Relaxed structures: Na2UO4

Films of Na2UO4 with (100) faces were cut to different thicknesses. Each has the bulk's composition, and bare surfaces. The in-plane lattice was held at the bulk's, and all atoms relaxed.

Na2UO4 (Pbam), relaxed in HSE06:
{"group": "Pbam", "cell": {"a": 5.71, "b": 9.803, "c": 3.493}, "sites": [["Na", "4g", 0.0559, 0.3163, 0], ["O", "4g", 0.2088, 0.0557, 0], ["O", "4h", 0.1447, 0.8268, 0.5], ["U", "2b", 0, 0, 0.5]]}

Na2UO4 (Pbam), relaxed in LDA+SOC:
{"group": "Pbam", "cell": {"a": 5.565, "b": 9.48, "c": 3.464}, "sites": [["Na", "4g", 0.0583, 0.3155, 0], ["O", "4g", 0.2118, 0.0528, 0], ["O", "4h", 0.1481, 0.8174, 0.5], ["U", "2b", 0, 0, 0.5]]}

The (100) surface of Na2UO4 (Pbam), 5.7 Å film, relaxed in HSE06:
14
Lattice="9.7973 0 0 0 3.4933 0 0 0 18.2196" pbc="T T F"
O 4.311 0 6.695
O 6.662 1.747 7.15
Na 2.05 0 7.476
U 4.916 1.747 7.793
Na 7.903 0 8.044
O 3.126 1.747 8.469
O 0.423 0 9.088
O 5.321 0 9.132
O 8.025 1.747 9.75
Na 3.005 0 10.176
U 0.017 1.747 10.427
Na 6.949 0 10.744
O 1.764 1.747 11.07
O 9.21 0 11.524

The (100) surface of Na2UO4 (Pbam), 5.7 Å film, relaxed in PBEsol:
14
Lattice="9.7565 0 0 0 3.4935 0 0 0 18.2196" pbc="T T F"
O 4.307 0 6.691
O 6.678 1.747 7.131
Na 2.031 0 7.479
U 4.902 1.747 7.787
Na 7.87 0 8.047
O 3.071 1.747 8.463
O 0.411 0 9.109
O 5.289 0 9.111
O 7.949 1.747 9.756
Na 2.992 0 10.172
U 0.023 1.747 10.433
Na 6.909 0 10.741
O 1.8 1.747 11.089
O 9.186 0 11.528

The (100) surface of Na2UO4 (Pbam), 5.7 Å film, relaxed in r2SCAN:
14
Lattice="9.6911 0 0 0 3.5107 0 0 0 18.2196" pbc="T T F"
O 4.266 0 6.663
O 6.649 1.755 7.128
Na 2.003 0 7.453
U 4.872 1.755 7.764
Na 7.816 0 8.081
O 3.047 1.755 8.441
O 0.42 0 9.117
O 5.266 0 9.103
O 7.893 1.755 9.779
Na 2.971 0 10.139
U 0.026 1.755 10.455
Na 6.848 0 10.767
O 1.803 1.755 11.092
O 9.112 0 11.557

The (100) surface of Na2UO4 (Pbam), 8.5 Å film, relaxed in HSE06:
21
Lattice="9.7973 0 0 0 3.4933 0 0 0 21.0627" pbc="T T F"
O 4.243 0 6.559
O 6.674 1.747 7.027
Na 2.013 0 7.539
U 4.906 1.747 7.624
Na 7.764 0 8.152
O 3.148 1.747 8.435
O 5.4 0 8.891
O 0.374 0 9.235
O 8.038 1.747 9.894
Na 3.271 0 10.168
U 0 1.747 10.531
Na 6.526 0 10.894
O 1.759 1.747 11.169
O 9.423 0 11.828
O 4.398 0 12.172
O 6.649 1.747 12.628
Na 2.033 0 12.91
U 4.891 1.747 13.439
Na 7.784 0 13.523
O 3.123 1.747 14.036
O 5.554 0 14.504

The (100) surface of Na2UO4 (Pbam), 8.5 Å film, relaxed in PBEsol:
21
Lattice="9.7565 0 0 0 3.4935 0 0 0 21.0627" pbc="T T F"
O 4.223 0 6.568
O 6.678 1.747 7.035
Na 1.99 0 7.543
U 4.878 1.747 7.636
Na 7.734 0 8.15
O 3.082 1.747 8.452
O 5.352 0 8.891
O 0.375 0 9.255
O 7.969 1.747 9.862
Na 3.227 0 10.175
U 0 1.747 10.531
Na 6.53 0 10.887
O 1.788 1.747 11.201
O 9.381 0 11.808
O 4.405 0 12.172
O 6.674 1.747 12.611
Na 2.023 0 12.913
U 4.879 1.747 13.427
Na 7.767 0 13.52
O 3.079 1.747 14.028
O 5.533 0 14.494

The (100) surface of Na2UO4 (Pbam), 8.5 Å film, relaxed in r2SCAN:
21
Lattice="9.6911 0 0 0 3.5107 0 0 0 21.0627" pbc="T T F"
O 4.183 0 6.558
O 6.647 1.755 7.038
Na 1.967 0 7.523
U 4.85 1.755 7.63
Na 7.693 0 8.163
O 3.059 1.755 8.444
O 5.33 0 8.898
O 0.369 0 9.237
O 7.909 1.755 9.872
Na 3.207 0 10.162
U 0 1.755 10.531
Na 6.484 0 10.901
O 1.782 1.755 11.191
O 9.322 0 11.825
O 4.361 0 12.165
O 6.632 1.755 12.619
Na 1.998 0 12.9
U 4.841 1.755 13.432
Na 7.724 0 13.54
O 3.044 1.755 14.025
O 5.508 0 14.504

The (100) surface of Na2UO4 (Pbam), 11.4 Å film, relaxed in HSE06:
28
Lattice="9.7973 0 0 0 3.4933 0 0 0 23.9057" pbc="T T F"
O 4.243 0 6.611
O 6.661 1.747 7.023
Na 2.054 0 7.53
U 4.915 1.747 7.675
Na 7.773 0 8.095
O 3.166 1.747 8.496
O 5.421 0 8.941
O 0.392 0 9.136
O 8.036 1.747 9.796
Na 3.282 0 10.224
U 0.003 1.747 10.428
Na 6.657 0 10.932
O 1.733 1.747 11.172
O 9.347 0 11.657
O 4.449 0 12.248
O 6.631 1.747 12.734
Na 1.758 0 12.974
U 4.901 1.747 13.478
Na 8.181 0 13.681
O 3.137 1.747 14.11
O 5.291 0 14.77
O 0.523 0 14.965
O 8.064 1.747 15.41
Na 2.874 0 15.811
U 0.017 1.747 16.23
Na 6.952 0 16.375
O 1.762 1.747 16.883
O 9.142 0 17.294

The (100) surface of Na2UO4 (Pbam), 11.4 Å film, relaxed in PBEsol:
28
Lattice="9.7565 0 0 0 3.4935 0 0 0 23.9057" pbc="T T F"
O 4.233 0 6.625
O 6.671 1.747 7.037
Na 2.035 0 7.539
U 4.893 1.747 7.693
Na 7.75 0 8.105
O 3.102 1.747 8.513
O 5.376 0 8.947
O 0.397 0 9.165
O 7.974 1.747 9.787
Na 3.235 0 10.231
U 0.013 1.747 10.44
Na 6.652 0 10.93
O 1.769 1.747 11.219
O 9.318 0 11.654
O 4.44 0 12.252
O 6.647 1.747 12.687
Na 1.773 0 12.976
U 4.891 1.747 13.465
Na 8.113 0 13.675
O 3.096 1.747 14.119
O 5.276 0 14.741
O 0.498 0 14.959
O 7.98 1.747 15.393
Na 2.872 0 15.801
U 0.015 1.747 16.213
Na 6.913 0 16.367
O 1.793 1.747 16.869
O 9.111 0 17.28

The (100) surface of Na2UO4 (Pbam), 11.4 Å film, relaxed in r2SCAN:
28
Lattice="9.6911 0 0 0 3.5107 0 0 0 23.9057" pbc="T T F"
O 4.192 0 6.609
O 6.64 1.755 7.037
Na 2.009 0 7.518
U 4.864 1.755 7.682
Na 7.708 0 8.118
O 3.078 1.755 8.5
O 5.353 0 8.949
O 0.392 0 9.155
O 7.913 1.755 9.797
Na 3.216 0 10.215
U 0.011 1.755 10.447
Na 6.603 0 10.936
O 1.763 1.755 11.216
O 9.25 0 11.674
O 4.405 0 12.232
O 6.609 1.755 12.69
Na 1.758 0 12.97
U 4.856 1.755 13.459
Na 8.061 0 13.691
O 3.068 1.755 14.109
O 5.238 0 14.751
O 0.507 0 14.957
O 7.923 1.755 15.406
Na 2.862 0 15.788
U 0.018 1.755 16.224
Na 6.854 0 16.388
O 1.795 1.755 16.868
O 9.038 0 17.296

The (100) surface of Na2UO4 (Pbam), 14.2 Å film, relaxed in HSE06:
35
Lattice="9.7973 0 0 0 3.4933 0 0 0 26.7488" pbc="T T F"
O 4.217 0 6.59
O 6.642 1.747 7
Na 2.03 0 7.523
U 4.895 1.747 7.652
Na 7.754 0 8.079
O 3.145 1.747 8.479
O 5.408 0 8.908
O 0.41 0 9.181
O 8.039 1.747 9.775
Na 3.222 0 10.191
U 9.785 1.747 10.46
Na 6.657 0 10.882
O 1.709 1.747 11.221
O 9.317 0 11.691
O 4.412 0 12.162
O 6.634 1.747 12.63
Na 1.748 0 13.018
U 4.899 1.747 13.374
Na 8.049 0 13.73
O 3.164 1.747 14.119
O 5.386 0 14.587
O 0.48 0 15.058
O 8.088 1.747 15.528
Na 3.14 0 15.866
U 0.013 1.747 16.288
Na 6.575 0 16.558
O 1.758 1.747 16.974
O 9.387 0 17.568
O 4.39 0 17.841
O 6.652 1.747 18.269
Na 2.043 0 18.67
U 4.903 1.747 19.097
Na 7.767 0 19.226
O 3.156 1.747 19.749
O 5.581 0 20.159

The (100) surface of Na2UO4 (Pbam), 14.2 Å film, relaxed in PBEsol:
35
Lattice="9.7565 0 0 0 3.4935 0 0 0 26.7488" pbc="T T F"
O 4.206 0 6.611
O 6.651 1.747 7.023
Na 2.009 0 7.537
U 4.871 1.747 7.676
Na 7.731 0 8.097
O 3.08 1.747 8.503
O 5.36 0 8.923
O 0.41 0 9.215
O 7.973 1.747 9.773
Na 3.176 0 10.206
U 9.75 1.747 10.479
Na 6.645 0 10.891
O 1.744 1.747 11.269
O 9.287 0 11.694
O 4.398 0 12.173
O 6.643 1.747 12.607
Na 1.764 0 13.021
U 4.878 1.747 13.374
Na 7.993 0 13.728
O 3.114 1.747 14.142
O 5.359 0 14.576
O 0.469 0 15.055
O 8.012 1.747 15.48
Na 3.111 0 15.858
U 0.006 1.747 16.27
Na 6.58 0 16.543
O 1.783 1.747 16.976
O 9.346 0 17.534
O 4.396 0 17.826
O 6.677 1.747 18.245
Na 2.026 0 18.652
U 4.885 1.747 19.072
Na 7.747 0 19.212
O 3.105 1.747 19.726
O 5.55 0 20.138

The (100) surface of Na2UO4 (Pbam), 14.2 Å film, relaxed in r2SCAN:
35
Lattice="9.6911 0 0 0 3.5107 0 0 0 26.7488" pbc="T T F"
O 4.166 0 6.597
O 6.621 1.755 7.025
Na 1.983 0 7.518
U 4.842 1.755 7.668
Na 7.691 0 8.111
O 3.056 1.755 8.492
O 5.336 0 8.927
O 0.403 0 9.202
O 7.912 1.755 9.784
Na 3.159 0 10.191
U 9.683 1.755 10.483
Na 6.595 0 10.898
O 1.739 1.755 11.262
O 9.222 0 11.712
O 4.361 0 12.161
O 6.604 1.755 12.609
Na 1.749 0 13.014
U 4.846 1.755 13.374
Na 7.942 0 13.735
O 3.088 1.755 14.14
O 5.33 0 14.588
O 0.469 0 15.037
O 7.952 1.755 15.486
Na 3.096 0 15.851
U 0.008 1.755 16.265
Na 6.532 0 16.558
O 1.779 1.755 16.964
O 9.288 0 17.547
O 4.355 0 17.821
O 6.635 1.755 18.257
Na 2 0 18.637
U 4.849 1.755 19.081
Na 7.708 0 19.231
O 3.07 1.755 19.724
O 5.525 0 20.152

The (100) surface of Na2UO4 (Pbam), 14.2 Å film, relaxed in LDA+SOC:
35
Lattice="9.4804 0 0 0 3.4643 0 0 0 26.7488" pbc="T T F"
O 4.076 0 6.734
O 6.51 1.732 7.153
Na 1.922 0 7.634
U 4.733 1.732 7.79
Na 7.538 0 8.211
O 2.944 1.732 8.601
O 5.2 0 9.024
O 0.39 0 9.295
O 7.707 1.732 9.844
Na 3.071 0 10.263
U 9.475 1.732 10.548
Na 6.458 0 10.945
O 1.739 1.732 11.334
O 9.027 0 11.749
O 4.27 0 12.187
O 6.495 1.732 12.604
Na 1.72 0 13.028
U 4.74 1.732 13.374
Na 7.761 0 13.72
O 2.986 1.732 14.145
O 5.21 0 14.562
O 0.453 0 15
O 7.741 1.732 15.415
Na 3.023 0 15.804
U 0.005 1.732 16.201
Na 6.409 0 16.486
O 1.774 1.732 16.905
O 9.091 0 17.454
O 4.281 0 17.725
O 6.537 1.732 18.147
Na 1.942 0 18.538
U 4.748 1.732 18.959
Na 7.559 0 19.115
O 2.97 1.732 19.596
O 5.404 0 20.015
